Relaxed structures from a DFT study of interstitial Mo in SnO (P4/nmm)

They can include metastable forms and reference structures, such as a clean host or a free molecule. Learned potentials proposed many of the starting structures, and made any amorphous part.

A periodic cell (MoO24Sn24, charge +4), relaxed in r2SCAN+rVV10:
49
Lattice="7.5891 -3.7946 4.7668 3.7946 7.5891 -4.7668 -3.7946 7.5891 4.7668" pbc="T T T"
Sn 2.784 10.492 -1.157
Sn 6.548 6.649 -1.106
Sn 2.866 6.662 -0.999
O 1.175 2.77 -0.48
O 3.075 4.566 -0.141
O 6.51 4.733 0.028
O 8.401 6.627 0.025
O 2.816 8.599 0.002
O 0.924 10.479 0.001
O 1.028 6.521 0.125
O 4.692 6.707 0.129
O 10.365 4.79 0.166
O 4.748 2.688 0.585
O 3.003 0.819 0.733
Mo 2.616 2.64 0.775
Sn 0.965 12.387 1.084
Sn 8.411 4.742 1.197
Sn 0.954 8.577 1.176
Sn 4.721 8.652 1.159
Sn 4.793 4.821 1.293
Sn 0.573 0.684 1.525
Sn 5.121 0.743 1.453
Sn 0.719 4.877 1.45
Sn -1.016 10.821 2.844
Sn 6.698 6.624 3.529
Sn 6.739 2.748 3.628
Sn 2.869 6.625 3.584
Sn 6.649 10.529 3.57
Sn 6.57 -1.028 3.681
Sn 2.886 2.879 3.661
Sn 2.709 10.417 3.717
Sn -0.88 6.763 3.789
O 6.686 8.611 4.611
O 2.795 1.018 4.726
O 4.8 2.818 4.705
O 0.952 2.926 4.669
O 2.922 4.723 4.745
O 6.732 4.675 4.674
O 4.811 6.652 4.657
O 4.705 10.47 4.716
O -0.972 4.816 4.766
O 2.941 8.485 4.795
O 6.689 0.806 4.894
O 1.037 6.636 4.854
O -2.871 6.755 4.861
Sn 4.848 8.574 5.74
Sn 4.842 4.75 5.83
Sn 4.675 0.939 5.935
Sn 0.981 4.726 5.925

A periodic cell (MoO24Sn24, charge +4, atomic moments summing to 1.7 μB), relaxed in r2SCAN+rVV10:
49
Lattice="7.5891 -3.7946 4.7668 3.7946 7.5891 -4.7668 -3.7946 7.5891 4.7668" pbc="T T T"
Sn 6.551 6.63 -1.098
Sn 2.786 10.479 -1.137
Sn 2.859 6.704 -1.011
O 1.177 2.82 -0.428
O 3.095 4.613 -0.171
O 8.415 6.61 0.016
O 0.899 10.496 0
O 6.509 4.731 0.065
O 1.025 6.546 0.144
O 4.692 6.729 0.139
O 2.808 8.616 0.055
O 2.822 12.384 0.065
O 0.922 14.317 0.09
O 10.419 4.801 0.174
O 3.033 0.744 0.587
O 4.709 2.664 0.58
Mo 2.695 2.708 0.805
Sn 0.94 12.377 1.092
Sn 8.458 4.75 1.204
Sn 0.915 8.599 1.195
Sn 4.724 8.648 1.188
Sn 4.786 4.859 1.306
Sn 5.046 0.684 1.427
Sn 0.737 4.879 1.417
Sn 0.7 0.734 1.463
Sn -1.118 10.906 2.844
Sn 6.675 6.621 3.526
Sn 6.729 2.771 3.617
Sn 2.885 6.601 3.584
Sn 6.66 10.528 3.567
Sn 6.609 -1.015 3.692
Sn 2.86 2.834 3.652
Sn 2.696 10.426 3.728
Sn -0.874 6.751 3.829
O 6.654 8.614 4.595
O 2.797 0.994 4.73
O 4.782 2.783 4.667
O 0.958 2.907 4.687
O 2.928 4.672 4.708
O 6.709 4.683 4.674
O 4.798 6.654 4.684
O 4.706 10.481 4.71
O 1.079 6.565 4.838
O 2.922 8.501 4.804
O 6.68 0.825 4.891
Sn 4.826 8.597 5.721
Sn 4.821 4.712 5.827
Sn 4.683 0.93 5.917
Sn 1.003 4.697 5.932

A periodic cell (MoO24Sn24, charge +2), relaxed in r2SCAN+rVV10:
49
Lattice="7.5891 -3.7946 4.7668 3.7946 7.5891 -4.7668 -3.7946 7.5891 4.7668" pbc="T T T"
Sn 2.848 6.699 -1.166
Sn 2.858 10.481 -1.179
Sn 6.583 6.552 -1.11
O 2.89 4.556 -0.601
O 0.928 10.419 -0.15
O 8.536 2.839 0.017
O 8.534 6.625 0.012
O 6.558 8.467 -0.032
O 2.862 8.597 -0.012
O 2.823 12.358 0.035
O 6.624 4.741 0.123
O 10.409 4.691 0.078
O 1.065 6.574 0.097
O 4.629 6.568 0.104
O 0.904 14.239 0.056
Mo 2.839 3.067 0.403
O 2.821 1.001 0.527
O 4.905 2.72 0.462
O 0.779 2.792 0.484
Sn 0.891 12.282 1.043
Sn 0.985 8.529 1.071
Sn 8.555 4.733 1.205
Sn 4.716 8.547 1.173
Sn 0.78 0.778 1.404
Sn 4.93 0.768 1.428
Sn 4.93 4.838 1.42
Sn 0.728 4.827 1.464
Sn -0.973 10.304 2.543
Sn 6.653 6.588 3.486
Sn 6.733 2.742 3.607
Sn 2.77 2.786 3.6
Sn 2.825 6.683 3.597
Sn 6.62 10.487 3.552
Sn 6.723 -0.986 3.781
Sn -0.955 6.775 3.79
Sn 2.777 10.389 3.79
O 6.655 8.536 4.542
O 4.674 2.791 4.636
O 4.785 6.588 4.624
O 6.678 4.629 4.665
O 2.823 4.741 4.657
O 0.957 2.866 4.786
O 0.953 6.672 4.849
O 6.641 0.99 4.893
O 2.936 8.449 4.896
Sn 4.717 4.675 5.75
Sn 4.868 8.503 5.83
Sn 4.659 0.938 5.897
Sn 0.955 4.728 5.934

A periodic cell (MoO24Sn24, charge +2, atomic moments summing to 1.7 μB), relaxed in r2SCAN+rVV10:
49
Lattice="7.5891 -3.7946 4.7668 3.7946 7.5891 -4.7668 -3.7946 7.5891 4.7668" pbc="T T T"
Sn 2.873 10.497 -1.193
Sn 6.575 6.547 -1.119
Sn 2.832 6.593 -1.125
O 2.836 4.511 -0.546
O 0.949 10.446 -0.159
O 4.714 2.515 -0.126
O 6.544 8.487 -0.082
O 8.613 2.893 0.008
O 2.877 8.602 -0.036
O 1.035 6.608 0.107
O 4.63 6.568 0.144
O 0.85 14.233 0.066
O 6.588 4.685 0.165
O 0.794 2.861 0.552
O 2.761 0.836 0.684
Mo 2.881 2.977 0.695
Sn 0.928 12.306 1.025
Sn 1.015 8.572 1.095
Sn 8.595 4.758 1.169
Sn 4.704 8.587 1.151
Sn 4.98 0.859 1.306
Sn 0.721 0.799 1.439
Sn 4.898 4.916 1.437
Sn 0.683 4.908 1.46
Sn -0.867 10.479 2.779
Sn 6.63 6.574 3.539
Sn 6.646 10.491 3.54
Sn 2.782 2.824 3.593
Sn 6.68 2.824 3.619
Sn 2.888 6.688 3.583
Sn 2.856 10.435 3.677
Sn 6.785 -0.921 3.764
Sn -0.969 6.869 3.833
O 6.654 8.505 4.549
O 2.838 4.748 4.634
O 4.725 -0.954 4.729
O 4.65 2.806 4.655
O 4.789 6.601 4.714
O 6.657 -2.829 4.772
O 0.968 2.901 4.773
O 6.681 4.683 4.751
O -0.942 4.836 4.792
O 1.029 6.731 4.804
O 3.019 8.537 4.79
O 6.617 1.044 4.883
Sn 4.702 4.696 5.847
Sn 4.889 8.547 5.824
Sn 4.635 0.933 5.882
Sn 0.983 4.784 5.914

A periodic cell (MoO24Sn24, charge +2, atomic moments summing to 3.3 μB), relaxed in r2SCAN+rVV10:
49
Lattice="7.5891 -3.7946 4.7668 3.7946 7.5891 -4.7668 -3.7946 7.5891 4.7668" pbc="T T T"
Sn 2.83 6.57 -1.152
Sn 2.867 10.481 -1.189
Sn 6.593 6.576 -1.127
O 2.843 4.539 -0.475
O 4.663 2.523 -0.249
O 6.552 8.526 -0.069
O 2.869 8.582 -0.058
O 0.967 10.45 -0.116
O 8.586 2.881 0.026
O 10.426 4.755 0.02
O 8.502 6.639 -0.018
O 0.849 14.229 0.042
O 6.579 4.675 0.129
O 1.021 6.585 0.07
O 4.655 6.579 0.114
O 0.814 2.85 0.51
O 2.728 0.839 0.589
Mo 2.87 2.938 0.801
Sn 0.947 12.336 1.008
Sn 1.023 8.534 1.08
Sn 4.693 8.578 1.143
Sn 4.974 0.85 1.247
Sn 8.563 4.753 1.184
Sn 0.706 0.79 1.421
Sn 0.677 4.899 1.428
Sn 4.903 4.933 1.416
Sn -0.644 10.57 2.859
Sn 6.655 2.828 3.618
Sn 2.804 2.861 3.646
Sn 2.899 6.647 3.584
Sn 6.64 6.591 3.555
Sn 2.894 10.434 3.645
Sn 6.616 10.474 3.558
Sn 6.749 -0.933 3.748
Sn -0.974 6.829 3.784
O 6.637 8.509 4.612
O 4.678 2.831 4.692
O 6.695 4.695 4.749
O 2.84 4.752 4.709
O 4.788 6.595 4.732
O 0.951 2.909 4.777
O -0.946 4.84 4.797
O 1.015 6.718 4.774
O 2.986 8.532 4.752
O 6.603 1.012 4.863
Sn 4.642 0.941 5.905
Sn 4.746 4.724 5.899
Sn 0.973 4.788 5.933
Sn 4.84 8.535 5.862

A periodic cell (MoO24Sn24, atomic moments summing to 1.7 μB), relaxed in r2SCAN+rVV10:
49
Lattice="7.5891 -3.7946 4.7668 3.7946 7.5891 -4.7668 -3.7946 7.5891 4.7668" pbc="T T T"
Sn 2.907 10.492 -1.184
Sn 6.593 6.508 -1.093
Sn 2.831 6.576 -1.094
O 4.527 2.864 -0.698
O 2.463 4.601 -0.246
O 0.98 10.488 -0.148
O 8.564 6.574 0.009
O 0.928 6.762 0.043
O 6.595 8.436 -0.045
O 2.888 8.595 -0.011
O 0.9 14.209 0.011
O 10.477 4.689 0.085
O 4.63 6.505 0.148
O 6.583 4.624 0.169
O 2.825 0.687 0.653
O 0.895 2.722 0.681
Mo 3.052 2.806 0.683
Sn 0.959 8.649 1.081
Sn 0.95 12.326 1.071
Sn 8.587 4.718 1.188
Sn 4.728 8.535 1.152
Sn 0.878 4.873 1.3
Sn 0.782 0.719 1.467
Sn 4.978 0.822 1.508
Sn 4.896 4.787 1.488
Sn -0.98 10.537 2.811
Sn 6.587 6.67 3.517
Sn 2.831 2.793 3.58
Sn 6.673 2.851 3.608
Sn 2.829 6.735 3.573
Sn 2.812 10.486 3.569
Sn 6.668 10.471 3.557
Sn 6.859 -0.984 3.787
Sn -0.905 6.824 3.801
O 2.883 4.731 4.579
O 6.626 8.561 4.645
O 4.698 2.768 4.689
O 6.591 4.792 4.703
O 4.679 6.734 4.729
O 4.798 10.501 4.715
O 1.013 2.866 4.775
O -0.872 4.816 4.784
O 1.078 6.703 4.818
O 2.817 8.723 4.803
O 6.699 0.972 4.857
Sn 4.694 4.734 5.828
Sn 4.77 8.643 5.838
Sn 4.719 0.897 5.907
Sn 1.029 4.774 5.904

A periodic cell (MoO24Sn24, charge -2), relaxed in r2SCAN+rVV10:
49
Lattice="7.5891 -3.7946 4.7668 3.7946 7.5891 -4.7668 -3.7946 7.5891 4.7668" pbc="T T T"
Sn 2.844 6.548 -1.126
Sn 6.625 6.535 -1.096
Sn 2.911 10.472 -1.141
O 4.529 2.883 -0.7
O 2.489 4.661 -0.172
O 0.916 6.786 -0.053
O 1.04 10.481 -0.056
O 0.912 14.142 -0.069
O 8.568 2.882 -0.018
O 8.609 6.572 0.045
O 6.634 8.433 -0.003
O 2.91 8.554 -0.009
O 6.608 4.629 0.122
O 10.476 4.641 0.065
O 4.668 6.499 0.098
O 2.741 0.698 0.495
O 0.814 2.752 0.651
Mo 3.057 2.827 0.797
Sn 0.952 8.605 1.084
Sn 0.966 12.343 1.121
Sn 8.588 4.699 1.189
Sn 4.751 8.485 1.161
Sn 0.924 4.852 1.325
Sn 0.843 0.743 1.441
Sn 4.95 0.873 1.5
Sn 4.908 4.774 1.53
Sn -0.97 10.518 2.873
Sn 2.802 2.813 3.533
Sn 6.59 6.681 3.507
Sn 6.666 2.857 3.575
Sn 2.795 6.744 3.571
Sn 6.65 10.415 3.59
Sn 2.798 10.489 3.553
Sn -0.92 6.795 3.73
Sn 6.854 -0.974 3.79
O 4.678 2.818 4.646
O 2.84 4.763 4.597
O 6.588 4.803 4.703
O 4.662 6.732 4.717
O 6.683 1.002 4.805
O 1.028 2.835 4.808
O -0.819 4.801 4.77
O 1.041 6.734 4.828
O 6.609 8.562 4.763
O 2.785 8.73 4.785
Sn 4.685 4.746 5.803
Sn 4.753 0.933 5.908
Sn 1.027 4.791 5.912
Sn 4.728 8.616 5.881

A periodic cell (MoO24Sn24, charge -2, atomic moments summing to 1.6 μB), relaxed in r2SCAN+rVV10:
49
Lattice="7.5891 -3.7946 4.7668 3.7946 7.5891 -4.7668 -3.7946 7.5891 4.7668" pbc="T T T"
Sn 2.892 10.434 -1.162
Sn 2.827 6.479 -1.054
Sn 6.662 6.515 -1.145
O 4.561 3.043 -0.758
O 1.042 10.435 -0.079
O 4.77 6.524 0.013
O 8.588 6.57 0.044
O 0.838 6.729 0.012
O 2.915 8.481 -0.041
O 6.65 8.457 -0.05
O 0.865 14.158 -0.003
O 6.641 4.622 0.14
O 10.489 4.698 0.057
O 2.65 4.903 0.375
O 2.706 0.685 0.535
Mo 3.073 2.801 0.605
O 0.92 2.81 0.68
Sn 4.755 8.465 1.126
Sn 0.957 8.59 1.13
Sn 0.95 12.295 1.148
Sn 8.583 4.708 1.195
Sn 0.779 0.73 1.421
Sn 0.799 4.915 1.404
Sn 4.936 0.847 1.483
Sn 4.861 4.826 1.455
Sn -0.927 10.362 2.717
Sn 6.599 6.667 3.522
Sn 2.799 6.802 3.545
Sn 2.826 2.786 3.567
Sn 6.653 2.857 3.578
Sn 6.655 10.419 3.574
Sn 2.837 10.493 3.55
Sn -0.969 6.804 3.745
Sn 6.853 -0.956 3.76
O 2.832 4.744 4.542
O 4.682 2.798 4.675
O -0.851 4.79 4.749
O 6.558 4.781 4.673
O 4.651 6.733 4.722
O 6.622 8.537 4.704
O 4.823 10.484 4.744
O 6.664 0.973 4.838
O 1.004 2.818 4.788
O 1.02 6.74 4.786
O 2.788 8.741 4.786
Sn 4.667 4.748 5.802
Sn 4.725 0.913 5.924
Sn 1.01 4.796 5.861
Sn 4.765 8.609 5.911

A periodic cell (MoO24Sn24, charge -4), relaxed in r2SCAN+rVV10:
49
Lattice="7.5891 -3.7946 4.7668 3.7946 7.5891 -4.7668 -3.7946 7.5891 4.7668" pbc="T T T"
Sn 2.838 6.412 -1.301
Sn 2.902 10.579 -1.245
Sn 6.545 6.574 -1.083
O 2.678 4.358 -0.855
O 2.9 8.655 -0.238
O 4.696 2.532 -0.148
O 1.086 10.562 -0.076
O 0.801 14.192 -0.084
O 10.317 4.694 -0.045
O 1.17 6.629 0.044
O 4.522 6.552 0.034
O 8.47 2.93 0.095
O 6.607 4.803 0.146
O 6.507 8.491 0.063
O 0.775 2.639 0.402
O 2.786 0.634 0.554
Mo 2.792 3.132 0.913
Sn 1.174 8.612 1.067
Sn 4.614 8.572 1.113
Sn 0.962 12.372 1.14
Sn 8.539 4.815 1.192
Sn 0.819 0.798 1.393
Sn 4.74 0.977 1.363
Sn 4.611 4.997 1.641
Sn 0.977 5.086 1.587
Sn -0.691 10.199 2.926
Sn 2.785 2.784 3.55
Sn 6.61 6.579 3.542
Sn 2.876 6.652 3.531
Sn 6.739 2.808 3.641
Sn 6.548 10.413 3.605
Sn -0.931 6.809 3.668
Sn 2.824 10.498 3.659
Sn 6.821 -0.919 3.78
O 3.103 8.525 4.486
O 4.72 2.783 4.669
O 2.83 4.69 4.675
O 4.78 -0.84 4.79
O 0.924 2.927 4.831
O 6.764 4.688 4.826
O -0.885 4.922 4.802
O 4.766 6.524 4.796
O 1.1 6.744 4.765
O 6.54 8.525 4.777
O 6.748 1.032 4.924
Sn 4.718 4.681 5.921
Sn 1 4.861 5.908
Sn 4.707 8.52 5.892
Sn 4.771 0.985 5.96

A periodic cell (MoO24Sn24, charge -3, atomic moments summing to 1 μB), relaxed in r2SCAN+rVV10:
49
Lattice="7.5891 -3.7946 4.7668 3.7946 7.5891 -4.7668 -3.7946 7.5891 4.7668" pbc="T T T"
Sn 6.648 6.513 -1.162
Sn 2.882 10.437 -1.159
Sn 2.818 6.468 -1.09
O 4.555 2.914 -0.731
O 2.926 8.482 -0.082
O 10.506 4.691 0.049
O 4.768 6.532 -0.013
O 8.599 6.566 0.034
O 0.847 6.723 -0.03
O 6.655 8.45 -0.046
O 1.048 10.432 -0.046
O 0.882 14.146 0.001
O 6.626 4.623 0.123
O 2.679 4.934 0.392
O 2.712 0.706 0.492
Mo 3.071 2.825 0.632
O 0.899 2.84 0.657
Sn 4.747 8.459 1.111
Sn 8.572 4.708 1.18
Sn 0.96 8.57 1.166
Sn 0.958 12.289 1.198
Sn 0.805 0.732 1.427
Sn 0.809 4.936 1.416
Sn 4.907 0.85 1.482
Sn 4.822 4.848 1.475
Sn -0.923 10.377 2.699
Sn 2.819 2.798 3.539
Sn 2.826 10.481 3.549
Sn 6.642 2.855 3.566
Sn 6.607 6.662 3.55
Sn 2.809 6.799 3.554
Sn 6.669 10.413 3.576
Sn -0.981 6.814 3.712
Sn 6.867 -0.953 3.781
O 2.829 4.759 4.562
O 4.662 2.801 4.672
O -0.839 4.783 4.725
O 6.558 4.76 4.684
O 4.675 6.731 4.748
O 6.634 8.547 4.713
O 4.818 10.494 4.722
O 6.65 0.993 4.842
O 1.009 2.817 4.783
O 1.004 6.748 4.779
O 2.796 8.73 4.808
Sn 4.672 4.742 5.843
Sn 4.712 0.919 5.925
Sn 1.004 4.797 5.854
Sn 4.773 8.62 5.932

A periodic cell (MoO24Sn24, charge -1, atomic moments summing to 1 μB), relaxed in r2SCAN+rVV10:
49
Lattice="7.5891 -3.7946 4.7668 3.7946 7.5891 -4.7668 -3.7946 7.5891 4.7668" pbc="T T T"
Sn 2.903 10.477 -1.162
Sn 6.627 6.524 -1.099
Sn 2.826 6.556 -1.086
O 4.533 2.936 -0.733
O 2.453 4.659 -0.149
O 1.022 10.5 -0.091
O 8.571 2.897 -0.018
O 8.593 6.571 0.049
O 0.889 6.775 0.031
O 6.627 8.443 -0.013
O 2.877 8.567 0
O 0.91 14.193 -0.035
O 6.599 4.628 0.142
O 10.468 4.66 0.099
O 4.655 6.498 0.109
O 2.79 0.685 0.571
O 0.901 2.714 0.681
Mo 3.07 2.793 0.666
Sn 0.937 8.648 1.083
Sn 0.964 12.342 1.121
Sn 8.573 4.71 1.208
Sn 4.734 8.498 1.157
Sn 0.871 4.875 1.303
Sn 0.801 0.698 1.441
Sn 4.96 0.834 1.507
Sn 4.904 4.765 1.495
Sn -0.969 10.503 2.784
Sn 6.599 6.71 3.498
Sn 2.833 2.781 3.574
Sn 6.669 2.862 3.592
Sn 2.807 6.756 3.564
Sn 6.648 10.439 3.584
Sn 2.816 10.488 3.562
Sn 6.855 -0.993 3.791
Sn -0.913 6.8 3.759
O 2.867 4.734 4.565
O 4.707 2.791 4.675
O 6.588 4.817 4.678
O 4.662 6.741 4.705
O 6.623 8.586 4.731
O 6.704 0.965 4.839
O 1.017 2.837 4.783
O -0.837 4.806 4.765
O 1.062 6.712 4.816
O 2.782 8.731 4.792
Sn 4.697 4.75 5.798
Sn 4.743 0.909 5.935
Sn 1.028 4.777 5.891
Sn 4.74 8.623 5.873

A periodic cell (MoO24Sn24, charge +1, atomic moments summing to 1 μB), relaxed in r2SCAN+rVV10:
49
Lattice="7.5891 -3.7946 4.7668 3.7946 7.5891 -4.7668 -3.7946 7.5891 4.7668" pbc="T T T"
Sn 2.851 6.61 -1.15
Sn 2.856 10.476 -1.21
Sn 6.6 6.601 -1.108
O 3.21 4.522 -0.653
O 0.921 10.459 -0.16
O 8.459 2.829 0.033
O 8.541 6.641 0.039
O 6.577 8.505 -0.008
O 2.847 8.612 -0.02
O 0.882 14.249 -0.02
O 10.328 4.634 0.092
O 6.588 4.767 0.093
O 1.087 6.569 0.116
O 4.637 6.631 0.118
O 4.892 2.658 0.376
O 0.743 2.647 0.5
O 2.828 0.926 0.63
Mo 2.793 3.025 0.575
Sn 0.921 12.317 1.014
Sn 0.98 8.564 1.094
Sn 8.506 4.718 1.22
Sn 4.69 8.571 1.17
Sn 4.862 4.85 1.343
Sn 0.756 0.71 1.414
Sn 4.913 0.786 1.424
Sn 0.781 4.865 1.484
Sn -0.994 10.479 2.67
Sn 6.637 6.584 3.496
Sn 6.579 10.483 3.546
Sn 6.754 2.748 3.606
Sn 2.777 2.795 3.59
Sn 2.827 6.653 3.59
Sn -0.93 6.847 3.745
Sn 6.74 -1.017 3.815
Sn 2.737 10.387 3.755
O 6.605 8.552 4.549
O 4.695 2.795 4.612
O 4.794 6.562 4.647
O 6.703 4.633 4.69
O 2.823 4.721 4.66
O -0.957 4.795 4.74
O 0.947 2.867 4.764
O 0.971 6.68 4.838
O 2.944 8.419 4.836
O 6.689 0.979 4.871
Sn 4.729 4.664 5.776
Sn 4.831 8.506 5.814
Sn 4.705 0.954 5.901
Sn 0.932 4.744 5.908

A periodic cell (MoO24Sn24, charge +1, atomic moments summing to 2.5 μB), relaxed in r2SCAN+rVV10:
49
Lattice="7.5891 -3.7946 4.7668 3.7946 7.5891 -4.7668 -3.7946 7.5891 4.7668" pbc="T T T"
Sn 2.821 6.609 -1.157
Sn 2.857 10.478 -1.195
Sn 6.597 6.577 -1.125
O 2.993 4.534 -0.622
O 0.951 10.462 -0.135
O 8.494 2.844 0.023
O 8.53 6.639 0.025
O 6.56 8.484 -0.009
O 2.837 8.599 -0.039
O 0.878 14.251 -0.022
O 10.358 4.672 0.06
O 6.6 4.75 0.093
O 1.059 6.561 0.128
O 4.624 6.596 0.092
O 4.88 2.666 0.341
O 0.77 2.722 0.439
O 2.84 0.815 0.619
Mo 2.821 2.941 0.6
Sn 0.935 12.326 1.035
Sn 0.992 8.573 1.101
Sn 8.523 4.73 1.208
Sn 4.677 8.555 1.155
Sn 0.741 0.741 1.389
Sn 4.959 0.768 1.387
Sn 4.881 4.866 1.371
Sn 0.728 4.864 1.461
Sn -0.95 10.533 2.697
Sn 6.652 6.602 3.508
Sn 6.589 10.474 3.549
Sn 2.793 2.788 3.626
Sn 6.725 2.767 3.615
Sn 2.852 6.645 3.581
Sn 2.769 10.408 3.736
Sn 6.713 -0.997 3.77
Sn -0.931 6.82 3.789
O 6.617 8.553 4.583
O 4.714 2.8 4.653
O 2.838 4.71 4.675
O 6.709 4.662 4.705
O 4.785 6.573 4.656
O 0.941 2.862 4.765
O -0.937 4.798 4.758
O 1.018 6.656 4.823
O 2.944 8.451 4.79
O 6.654 0.975 4.875
Sn 4.738 4.69 5.802
Sn 4.824 8.504 5.823
Sn 4.673 0.94 5.907
Sn 0.954 4.736 5.918

A periodic cell (MoO24Sn24, charge +3, atomic moments summing to 0.9 μB), relaxed in r2SCAN+rVV10:
49
Lattice="7.5891 -3.7946 4.7668 3.7946 7.5891 -4.7668 -3.7946 7.5891 4.7668" pbc="T T T"
Sn 2.848 6.684 -1.16
Sn 2.86 10.498 -1.179
Sn 6.583 6.561 -1.116
O 2.947 4.557 -0.537
O 0.923 10.429 -0.174
O 8.575 2.889 0.006
O 8.521 6.633 -0.004
O 6.548 8.482 -0.048
O 2.857 8.611 -0.027
O 2.819 12.375 0.05
O 10.474 4.774 0.09
O 1.051 6.567 0.083
O 4.629 6.603 0.119
O 0.887 14.245 0.098
O 6.605 4.739 0.151
O 4.863 2.662 0.409
Mo 2.9 2.998 0.391
O 2.789 0.967 0.508
O 0.892 2.92 0.517
Sn 0.893 12.288 1.032
Sn 0.985 8.547 1.054
Sn 8.575 4.766 1.205
Sn 4.705 8.589 1.167
Sn 4.982 0.743 1.424
Sn 0.782 0.793 1.44
Sn 4.941 4.953 1.44
Sn 0.647 4.918 1.49
Sn -0.985 10.355 2.474
Sn 6.651 6.603 3.487
Sn 2.773 2.801 3.606
Sn 6.692 2.754 3.606
Sn 2.842 6.692 3.589
Sn 6.658 10.533 3.554
Sn 6.73 -0.931 3.792
Sn -0.975 6.79 3.812
Sn 2.801 10.417 3.773
O 6.657 8.548 4.508
O 4.799 6.605 4.627
O 4.662 2.805 4.66
O 6.681 4.634 4.652
O 2.833 4.761 4.661
O 0.957 2.896 4.781
O 0.965 6.69 4.824
O 6.599 1.017 4.936
O 2.969 8.479 4.888
Sn 4.718 4.694 5.752
Sn 4.896 8.537 5.798
Sn 4.611 0.943 5.915
Sn 0.964 4.749 5.934

A periodic cell (MoO24Sn24, charge +3, atomic moments summing to 2.5 μB), relaxed in r2SCAN+rVV10:
49
Lattice="7.5891 -3.7946 4.7668 3.7946 7.5891 -4.7668 -3.7946 7.5891 4.7668" pbc="T T T"
Sn 2.802 10.491 -1.15
Sn 6.582 6.647 -1.097
Sn 2.844 6.683 -1.039
O 1.179 2.694 -0.481
O 3.092 4.615 -0.245
O 8.485 2.903 -0.025
O 8.447 6.632 0.033
O 2.802 8.627 0.027
O 0.901 10.494 -0.029
O 0.915 14.282 0.042
O 6.537 4.773 0.077
O 10.418 4.785 0.128
O 4.686 6.737 0.119
O 2.84 12.381 0.068
O 1.016 6.552 0.175
O 4.781 2.71 0.533
O 2.964 0.75 0.554
Mo 2.712 2.809 0.822
Sn 0.942 12.364 1.099
Sn 8.491 4.764 1.208
Sn 0.931 8.606 1.18
Sn 4.707 8.645 1.182
Sn 4.811 4.896 1.301
Sn 0.754 0.733 1.399
Sn 4.976 0.741 1.439
Sn 0.738 4.884 1.45
Sn -1.126 10.777 2.834
Sn 6.657 6.635 3.531
Sn 6.737 2.755 3.64
Sn 2.857 6.612 3.617
Sn 6.628 10.51 3.571
Sn 6.63 -1.008 3.684
Sn 2.888 2.819 3.656
Sn -0.878 6.753 3.817
Sn 2.673 10.442 3.756
O 6.622 8.602 4.614
O 4.806 2.781 4.711
O 0.968 2.896 4.69
O 2.925 4.668 4.731
O 6.709 4.687 4.679
O 4.773 6.634 4.688
O 2.809 0.998 4.773
O 2.894 8.493 4.809
O 6.704 0.823 4.906
O 1.058 6.58 4.872
Sn 4.793 8.594 5.741
Sn 4.819 4.708 5.837
Sn 0.989 4.693 5.95
Sn 4.7 0.922 5.954

A periodic cell (MoO24Sn24, charge +2), relaxed in r2SCAN+rVV10:
49
Lattice="7.5891 -3.7946 4.7668 3.7946 7.5891 -4.7668 -3.7946 7.5891 4.7668" pbc="T T T"
Sn 6.257 6.412 -1.527
Sn 2.843 2.845 -1.163
Sn 2.71 6.648 -1.202
Sn 2.737 10.364 -1.137
O 0.921 2.888 -0.051
O 6.478 4.779 -0.145
O 4.645 6.722 -0.09
O 4.713 10.271 -0.115
O 4.685 2.848 0.043
O 2.836 4.779 -0.016
O 0.836 6.571 -0.03
O 2.668 8.509 -0.027
O 0.88 10.489 -0.029
O 2.864 12.289 0.034
O 2.851 0.974 0.138
O 0.925 14.223 0.051
O 6.694 8.393 0.525
Sn 8.461 4.882 0.881
Sn 0.818 0.986 1.144
Sn 4.73 4.793 1.128
Sn 0.818 8.543 1.119
Sn 4.757 1.021 1.193
Sn 1.103 4.677 1.202
Sn 4.584 8.489 1.173
Sn 0.869 12.287 1.152
Sn 6.816 -1.096 3.296
Sn 2.552 2.971 3.292
Sn 6.753 2.951 3.397
Sn 6.574 6.718 3.52
Sn 2.763 10.406 3.548
Sn 2.765 6.631 3.614
Sn 6.623 10.392 3.557
Sn -0.931 6.703 3.86
O 4.629 -1.085 4.046
O 6.379 0.81 4.129
Mo 4.275 0.892 4.183
O 6.645 -2.831 4.622
O 2.853 4.62 4.635
O 6.646 4.831 4.595
O 4.647 6.654 4.675
O 2.759 8.547 4.727
O 4.663 10.494 4.673
O 5.082 2.776 4.796
O 6.565 8.56 4.769
O 0.951 6.642 4.949
Sn 4.76 4.721 5.779
Sn 0.971 4.607 5.913
Sn 4.687 8.575 5.864
Sn 5.849 1.236 6.35

A periodic cell (MoO24Sn24, charge +1, atomic moments summing to 2.7 μB), relaxed in r2SCAN+rVV10:
49
Lattice="7.5891 -3.7946 4.7668 3.7946 7.5891 -4.7668 -3.7946 7.5891 4.7668" pbc="T T T"
Sn 2.655 3.012 -1.364
Sn 2.832 6.664 -1.14
Sn 2.85 10.428 -1.145
Sn 6.641 6.666 -0.978
O 4.733 3.01 -0.468
O 2.79 4.747 -0.052
O 0.948 2.864 0.024
O 8.536 2.92 -0.032
O 6.671 4.743 0.028
O 4.713 6.618 0.036
O 2.838 8.554 0.009
O 0.949 10.459 0.019
O 4.728 10.467 0.035
O 10.446 4.733 0.098
O 0.97 6.664 0.12
O 6.584 8.533 0.216
O 8.526 6.596 0.259
Sn 4.718 4.638 1.049
Sn 1.036 0.926 1.091
Sn 0.931 12.376 1.13
Sn 1.015 4.715 1.249
Sn 0.983 8.589 1.191
Sn 4.69 8.551 1.245
Sn 8.527 4.685 1.278
Sn 4.771 0.971 2.443
Sn -1.099 6.527 3.411
Sn 3.02 6.489 3.385
Sn 3.011 10.644 3.393
Sn 6.649 6.634 3.633
Sn 6.61 10.465 3.602
Sn 6.588 -0.951 3.828
Sn 2.847 2.816 3.771
Sn 6.638 2.858 3.858
O 0.976 6.542 4.338
O 2.987 8.581 4.307
O -1.073 8.55 4.392
Mo 0.97 8.573 4.645
O -0.982 4.773 4.707
O 2.881 4.751 4.729
O -2.87 6.627 4.7
O 4.733 6.612 4.732
O 6.596 8.556 4.741
O 6.653 4.773 4.891
O 6.676 0.949 5.016
O 4.731 2.887 5
Sn 0.936 4.869 5.802
Sn 4.648 8.562 5.787
Sn 4.691 4.813 6.008
Sn 4.718 0.944 6.106
